Trigonal TiZrSSe3 from first principles

TiZrSSe3 was modelled from HfZrSSe3 (P3m1; itself made from HfSe2 by substitution) by replacing Hf by Ti.

Method
Structure relaxed by rev-vdW-DF2 in the program VASP.

Computing times, on virtual CPUs of a shared server
Method | k-points | Work | Runs | Total CPU time
rev-vdW-DF2 (VASP) | 12×12×3 | 6 cells of 6 atoms, relaxed | 63 | 2.5 h
r2SCAN+rVV10 (VASP) | 12×12×3 | 6 cells of 6 atoms, fixed geometry | 6 | 51 min
This crystal was computed as one of a series. A total includes any relaxation, mostly from another method's geometry, and further runs for band edges, spin states, other properties or references, whose cells and meshes can differ.

The formation energy's elemental references include the S8 molecule.

Properties
Property | rev-vdW-DF2
Formation energy (eV/atom) | −1.332
Volume per atom (Å³) | 22.64

It has no band gap in rev-vdW-DF2, and the states at the Fermi level are mainly Ti d and Se p.

Structure
The crystal is trigonal, P3m1 (No. 156), with a = 3.621 Å, c = 11.960 Å. Its sites are S 1b (1/3, 2/3, 0.1299); Se 1c (2/3, 1/3, 0.3721), 1c (2/3, 1/3, 0.8675), 1b (1/3, 2/3, 0.6240); Zr 1a (0, 0, 0.0084); Ti 1a (0, 0, 0.4981).